Monoclinic MgHgPb2S2Se2 from first principles

MgHgPb2S2Se2 was built from MgPbSSe (P2/m; itself made from PbS by substitution) by replacing 50% of the Mg by Hg in an ordered pattern.

Method
We optimised the atoms and lattice with plane-wave PBEsol in VASP, keeping the symmetry. We then ran HLE17 (VASP) on the result. For comparison we relaxed it with the machine-learned potential MACE-MPA-0.

Computing times, on virtual CPUs of a shared Intel Xeon server
Method | k-points | One run
PBEsol (VASP) | 4×7×4 | 2 min on 1 CPU
HLE17 (VASP) | 4×7×4 | 4.8 min on 1 CPU
r2SCAN (VASP) | 4×7×4 | 3.8 min on 1 CPU
HSE06 (VASP) | 3×4×3 | 2.9 min on 16 CPUs
MACE-MPA-0 | n/a | under 1 s on 1 CPU
One run is the wall time to compute the 8-atom cell from scratch, at fixed geometry with those k-points, plus any analysis of its bands, orbitals and charges, which differs between methods. Semilocal runs correct the energies, forces and stresses of HSE06 (VASP) for a coarse k-mesh, and a single run's time leaves them out.

A machine-learned potential finds that this structure, once disturbed, distorts and gains at least 45 meV per atom. Spin-orbit coupling is left out of the properties listed below, though the crystal holds Hg and Pb. The formation energy's elemental references include the S8 molecule. HLE17 is the meta-GGA TPSS with its exchange raised by a quarter and its correlation halved, for band gaps.

Properties
Property | PBEsol | MACE-MPA-0 | HLE17
Band gap (eV) | 0.00 | n/a | 0.31
Formation energy (eV/atom) | −0.578 | −0.570 | n/a
Volume per atom (Å³) | 23.71 | 25.33 | n/a
Bulk modulus (GPa) | 61 | 44 | n/a

It has no band gap in PBEsol. Local-orbital PBEsol in the program SIESTA disagrees on the formation energy, giving −0.745 eV/atom. The hybrid r2SCAN50 in the program VASP has no result, as it ends with partly filled bands, in which exact exchange at long range can trap a run.

Stability
At 0 K, r2SCAN in the program VASP finds it unstable, with imaginary vibration at the zone centre (down to 41i cm⁻¹).

Structure
The crystal is monoclinic (P2/m). Its primitive cell in POSCAR format:
MgHgPb2S2Se2
1.0
6.9865 0 0.0883
0 4.1029 0
-2.2412 0 6.5893
Hg Mg S Se Pb
1 1 2 2 2
Direct
0 0.5 0.5
0.5 0 0.5
0.2594 0 0.7318
0.7406 0 0.2682
0.262 0.5 0.2839
0.738 0.5 0.7161
0 0 0
0.5 0.5 0